Relaxed structures: WMoSe4

Biaxial strain was applied to WMoSe4 in the (0001) plane. Positive strain is tensile. The atoms and the rest of the lattice relaxed, so that the only stress is the imposed one.

WMoSe4 (P-6m2), +0.75% biaxial strain in the (0001) plane, relaxed in PBE+D3(BJ) (GPAW):
{"group": "P-6m2", "cell": {"a": 3.301, "c": 12.704}, "sites": [["Mo", "1f", "2/3", "1/3", 0.5], ["Se", "2h", "1/3", "2/3", 0.3689], ["Se", "2i", "2/3", "1/3", 0.132], ["W", "1c", "1/3", "2/3", 0]]}

WMoSe4 (P-6m2), +1.5% biaxial strain in the (0001) plane, relaxed in PBE+D3(BJ) (GPAW):
{"group": "P-6m2", "cell": {"a": 3.325, "c": 12.667}, "sites": [["Mo", "1f", "2/3", "1/3", 0.5], ["Se", "2h", "1/3", "2/3", 0.3692], ["Se", "2i", "2/3", "1/3", 0.1316], ["W", "1c", "1/3", "2/3", 0]]}

WMoSe4 (P-6m2), +2.25% biaxial strain in the (0001) plane, relaxed in PBE+D3(BJ) (GPAW):
{"group": "P-6m2", "cell": {"a": 3.35, "c": 12.632}, "sites": [["Mo", "1f", "2/3", "1/3", 0.5], ["Se", "2h", "1/3", "2/3", 0.3695], ["Se", "2i", "2/3", "1/3", 0.1313], ["W", "1c", "1/3", "2/3", 0]]}

WMoSe4 (P-6m2), +2.25% biaxial strain in the (0001) plane, other dimensions held, relaxed in PBE+D3(BJ) (GPAW):
{"group": "P-6m2", "cell": {"a": 3.35, "c": 12.741}, "sites": [["Mo", "1f", "2/3", "1/3", 0.5], ["Se", "2h", "1/3", "2/3", 0.3705], ["Se", "2i", "2/3", "1/3", 0.1303], ["W", "1c", "1/3", "2/3", 0]]}
